Y3Cu2Ag (P4/mmm)

Y3Cu2Ag was modelled from Y3Au2Ag (P4/mmm) by replacing Au by Cu.

The geometry is from r2SCAN (500 eV cutoff) under symmetry constraints. Values from the hybrid HSE06 follow a separate relaxation.

Computing times, on virtual CPUs of a shared AMD EPYC server
Method | k-points | One run
r2SCAN | 11×11×4 | 45 s on 1 CPU
r2SCAN+D3(BJ)+SOC | 11×11×4 | 44 s on 2 CPUs
HSE06 | 9×9×3 | 32 s on 4 CPUs
HISS+SOC | 9×9×3 | 70 s on 16 CPUs
One run is the wall time to compute the 6-atom cell from scratch, at fixed geometry with those k-points, plus any analysis of its bands, orbitals and charges, which differs between methods.

The plasma energy is the unscreened one, from the bands' slopes on the Fermi surface, which was sampled on a fine grid of its own, and not on the k-mesh. It is not the plasmon's energy, which is shifted by transitions between bands. Among metals that have been measured, Drude fits to optical data mostly come within 10% of such values for simple and noble metals. They are up to about 40% lower for transition metals and their compounds, and lower still for strongly correlated ones. The mean over directions is a root mean square. The resistivity is only the part that phonons cause in a perfect, ordered crystal, by the Boltzmann equation with harmonic phonons and no thermal expansion. In tests, half of 74 compounds measured 1.1 to 2 times r2SCAN's value, or 1.2 to 2.1 times PBEsol's, in part from their defects. A quarter measured more, carbides often several times as much, and a few about a third less than was computed. The mean over directions is the inverse of the mean conductivity, and is near a polycrystal's value. HSE06 tends to make a metal's bands too wide and its moments too large, so a GGA is often nearer to measurement.

Formation energy (eV/atom): r2SCAN gives −0.272, HSE06 gives −0.285
Volume per atom (Å³): r2SCAN gives 21.76, HSE06 gives 22.27
Resistivity from phonons at 300 K (mean over directions), in μΩ cm: r2SCAN gives 23.1
Drude plasma energy (mean over directions), in eV: r2SCAN gives 4.89

It has no band gap in r2SCAN. It has none in HSE06 or HISS+SOC either.

At 0 K, r2SCAN finds no imaginary vibration in a supercell of 192 atoms.

Tetragonal, P4/mmm (No. 123), with a = 3.509 Å, c = 10.602 Å
Y 1a (0, 0, 0), 2g (0, 0, 0.3215)
Ag 1d (1/2, 1/2, 1/2)
Cu 2h (1/2, 1/2, 0.1624)